Crystal record: Zr6RuIn (R-3)

The starting structure is a calculated one from the Alexandria database (agm003763912).

Method
r2SCAN: meta-GGA DFT (our DFT code), gave the structure
HSE06: hybrid DFT (our DFT code), at the r2SCAN geometry
PBEsol: plane-wave DFT (our DFT code), relaxed for itself
MACE-MPA-0: machine-learned potential, relaxed for itself

Computing times, on virtual CPUs of a shared AMD EPYC server
Method | k-points | One run
r2SCAN (our DFT code) | 7×7×7 | 65 s on 1 CPU
r2SCAN (VASP) | 7×7×7 | not given
PBEsol (our DFT code) | 7×7×7 | 45 s on 1 CPU
r2SCAN (our DFT code, second run) | 7×7×7 | 58 s on 2 CPUs
HSE06 (our DFT code) | 7×7×7 | 51 s on 8 CPUs
MACE-MPA-0 | n/a | under 1 s on 1 CPU
One run is the wall time to compute the 8-atom cell from scratch, at fixed geometry with those k-points, plus any analysis of its bands, orbitals and charges, which differs between methods.

HSE06 tends to make a metal's bands too wide and its moments too large, so a GGA is often nearer to measurement. The density of states is a broadened average over interpolated bands, and can be 20% or more from the value at the Fermi level itself.

Structure
Trigonal, R-3 (No. 148, hexagonal axes), with a = 8.210 Å, c = 8.887 Å
Zr 18f (0.0185, 0.2409, 0.217)
Ru 3a (0, 0, 0)
In 3b (0, 0, 1/2)

Stability
At 0 K, PBEsol finds no imaginary vibration at the zone centre.

Properties
Property | r2SCAN | HSE06 | PBEsol | MACE-MPA-0
Formation energy (eV/atom) | −0.260 | n/a | −0.234 | −0.201
Volume per atom (Å³) | 21.62 | n/a | 20.73 | 21.33
Bulk modulus (GPa) | n/a | n/a | 106 | 97
Density of states at E_F (states/eV per atom) | 0.98 | 0.82 | 1.05 | n/a
Shear modulus (GPa) | n/a | n/a | 49 | 41
Debye temperature from elasticity (K) | n/a | n/a | 307 | 283
Highest phonon at Γ (cm⁻¹) | n/a | n/a | 231 | 154

It has no band gap in r2SCAN, and the states at the Fermi level are mainly Zr d. It has none in HSE06 either.